WVRu6 (P-6m2)

WVRu6 was derived from WMoRu6 (P-6m2) by replacing Mo by V.

Method
r2SCAN: meta-GGA DFT (our DFT code), gave the structure
HSE06: hybrid DFT (our DFT code), relaxed for itself
PBEsol: plane-wave DFT (our DFT code), relaxed for itself
PET-MAD-S 1.6: machine-learned potential, relaxed for itself

Computing times, on virtual CPUs of a shared Intel Xeon server
Method | k-points | One run
r2SCAN (our DFT code) | 8×8×8 | 2.6 min on 1 CPU
r2SCAN (GPAW) | 8×8×8 | not given
PBEsol (our DFT code) | 8×8×8 | 1.9 min on 1 CPU
r2SCAN+D3(BJ)+SOC (our DFT code) | 8×8×8 | 2.8 min on 4 CPUs
HSE06 (our DFT code) | 7×7×7 | 2.2 min on 8 CPUs
HSEsol (our DFT code) | 7×7×7 | 2.8 min on 6 CPUs
PET-MAD-S 1.6 | n/a | under 1 s on 1 CPU
PBEsol+DMFT (w2dynamics) | 10×10×10 | not given
One run is the wall time to compute the 8-atom cell from scratch, at fixed geometry with those k-points, plus any analysis of its bands, orbitals and charges, which differs between methods. DMFT's k-points and times are for primitive cells, which can have fewer atoms, and one run covers its bands and all the iterations of its loop.

HSE06 tends to make a metal's bands too wide and its moments too large, so a GGA is often nearer to measurement. The density of states is a broadened average over interpolated bands, and can be 20% or more from the value at the Fermi level itself.

Structure
Hexagonal, P-6m2 (No. 187), with a = 5.446 Å, c = 4.287 Å
V 1b (0, 0, 1/2)
Ru 3j (0.1628, 0.3257, 0), 3k (0.0026, 0.5013, 1/2)
W 1e (2/3, 1/3, 0)

Properties
Property | Method and value
Formation energy (eV/atom) | r2SCAN gives −0.079, HSE06 gives −0.099, PBEsol gives −0.077, PET-MAD-S 1.6 gives −0.128
Volume per atom (Å³) | r2SCAN gives 13.77, HSE06 gives 13.53, PBEsol gives 13.59, PET-MAD-S 1.6 gives 13.77
Bulk modulus (GPa) | PBEsol gives 322, PET-MAD-S 1.6 gives 248
Density of states at E_F (states/eV per atom) | r2SCAN gives 1.25, HSE06 gives 1.00, PBEsol gives 1.27
Shear modulus (GPa) | PBEsol gives 157, PET-MAD-S 1.6 gives 98
Debye temperature from elasticity (K) | PBEsol gives 486, PET-MAD-S 1.6 gives 387

It has no band gap in r2SCAN, and the states at the Fermi level are mainly Ru d. It has none in HSE06 or HSEsol either. Dynamical mean-field theory (PBEsol+DMFT in w2dynamics; U = 4.7 eV and J = 0.62 eV on Ru d; U = 4.9 eV and J = 0.64 eV on V d) describes the paramagnet at 600 K. Such results depend on U and J. The paramagnet is a Fermi liquid. It has a mass enhancement of 1.2 and no large unscreened d moment.

Stability
At 0 K, PBEsol finds an imaginary vibration in a supercell of 96 atoms, which may only come from too few k-points.